Relaxed structures: ScInN2

In ScInN2, a fraction x of the In atoms was replaced by Ga. Every composition used one cell of 8 atoms with 2 of these sites, and the atoms and the lattice relaxed.

Sc2InGaN4 (I4/mmm), relaxed in PBE (VASP):
{"group": "I4/mmm", "cell": {"a": 4.525, "c": 9.036}, "sites": [["Ga", "2b", 0, 0, 0.5], ["In", "2a", 0, 0, 0], ["N", "4c", 0, 0.5, 0], ["N", "4e", 0, 0, 0.2647], ["Sc", "4d", 0, 0.5, 0.25]]}
